Relaxed structures: Al2PCl

Sheets with different numbers of (010) layers were taken from layered Al2PCl, stacked as in the bulk. Indices refer to the conventional cell of the ordered crystal (Pmn21). Each sheet stands free in vacuum, and its atoms and in-plane lattice relaxed.

Al2PCl (Pmn21), relaxed in PBE+D3(BJ) (Quantum ESPRESSO):
{"group": "Pmn2_1", "cell": {"a": 3.625, "b": 10.931, "c": 4.899}, "sites": [["Al", "2a", 0, 0.6012, 0.0516], ["Al", "2a", 0, 0.7228, 0.6097], ["Cl", "2a", 0, 0.9024, 0.4568], ["P", "2a", 0, 0.3949, 0.8819]]}

A sheet of Al2PCl (Pmn21), 1 layer, relaxed in PBE+D3(BJ) (Quantum ESPRESSO):
8
Lattice="4.8893 0 0 0 3.627 0 0 0 21.9397" pbc="T T F"
Cl 4.733 1.813 6.537
Al 0.522 1.813 8.527
P 4.292 0 9.81
Al 2.675 1.813 9.875
Al 0.231 0 12.065
P 1.848 1.813 12.13
Al 2.967 0 13.413
Cl 2.289 0 15.402

A sheet of Al2PCl (Pmn21), 2 layers, relaxed in PBE+D3(BJ) (Quantum ESPRESSO):
16
Lattice="4.8928 0 0 0 3.6256 0 0 0 33.9168" pbc="T T F"
Cl 4.736 1.813 7.038
Al 0.529 1.813 9.025
P 4.303 0 10.31
Al 2.685 1.813 10.367
Al 0.24 0 12.567
P 1.857 1.813 12.622
Al 2.974 0 13.905
Cl 2.246 0 15.876
Cl 4.692 1.813 18.041
Al 0.527 1.813 20.012
P 4.303 0 21.295
Al 2.686 1.813 21.35
Al 0.239 0 23.549
P 1.857 1.813 23.607
Al 2.976 0 24.892
Cl 2.29 0 26.879
